Relaxed structures: SnZnSe2

One point defect at a time was put into SnZnSe2: Sn vacancy; Zn-on-Sn antisite; Sn interstitial. The perfect cell has 28 atoms. Its lattice was held, and the atoms relaxed.

A neutral Sn vacancy in SnZnSe2 (R3m), 28-atom cell, relaxed in PBE+D3(BJ) (VASP):
{"group": "R3", "cell": {"a": 10.541, "c": 23.466}, "sites": [["Se", "3a", 0, 0, 0.1655], ["Se", "3a", 0, 0, 0.3715], ["Se", "9b", 0.0447, 0.812, 0.8357], ["Se", "9b", 0.0516, 0.8078, 0.0376], ["Se", "9b", 0.1403, 0.4313, 0.1661], ["Se", "9b", 0.1427, 0.4278, 0.3739], ["Sn", "9b", 0.0471, 0.8012, 0.5598], ["Sn", "9b", 0.1437, 0.4202, 0.8908], ["Zn", "3a", 0, 0, 0.0221], ["Zn", "9b", 0.0481, 0.8114, 0.6773], ["Zn", "9b", 0.1409, 0.4314, 0.0066]]}

A neutral Zn-on-Sn antisite in SnZnSe2 (R3m), 28-atom cell, relaxed in PBE+D3(BJ) (VASP):
{"group": "R3", "cell": {"a": 10.541, "c": 23.466}, "sites": [["Se", "3a", 0, 0, 0.1664], ["Se", "3a", 0, 0, 0.3766], ["Se", "9b", 0.0495, 0.8085, 0.0351], ["Se", "9b", 0.0496, 0.8031, 0.8337], ["Se", "9b", 0.1443, 0.4294, 0.378], ["Se", "9b", 0.145, 0.4289, 0.165], ["Sn", "9b", 0.0504, 0.8131, 0.5621], ["Sn", "9b", 0.1396, 0.4289, 0.8954], ["Zn", "3a", 0, 0, 0.0196], ["Zn", "3a", 0, 0, 0.8512], ["Zn", "9b", 0.0479, 0.8135, 0.6794], ["Zn", "9b", 0.1403, 0.4327, 0.0121]]}

A neutral Sn interstitial in SnZnSe2 (R3m), 28-atom cell, relaxed in PBE+D3(BJ) (VASP):
29
Lattice="-5.9763 1.1501 7.8218 -1.9921 5.7507 -7.8218 -3.9842 -4.6006 -7.8218" pbc="T T T"
Zn -5.992 1.167 -15.34
Se -6.09 1.149 -11.996
Sn -7.993 2.309 -10.461
Sn -5.839 -1 -10.428
Sn -4.419 2.366 -10.135
Zn -7.813 2.424 -7.708
Zn -5.745 -1.111 -7.634
Se -9.857 1.124 -7.159
Se -3.886 -2.306 -6.764
Se -6.047 1.099 -6.758
Se -4.018 4.663 -6.83
Zn -3.987 2.286 -6.574
Se -5.98 -1.098 -4.129
Se -2.026 -1.225 -4.014
Se -9.89 -1.305 -3.908
Se -3.89 2.301 -3.875
Se -6.011 5.775 -3.929
Se -8.261 2.219 -3.741
Sn -7.908 -0.092 -2.57
Sn -3.99 -0.043 -2.649
Sn -7.469 3.708 -1.606
Sn -4.706 3.983 -1.591
Zn -4.032 -0.157 0.049
Zn -7.874 -0.208 0.119
Se -3.901 2.272 0.505
Se -7.893 2.251 0.657
Se -5.921 -1.152 1.115
Zn -5.839 3.406 1.487
Sn -6.037 0.849 5.42
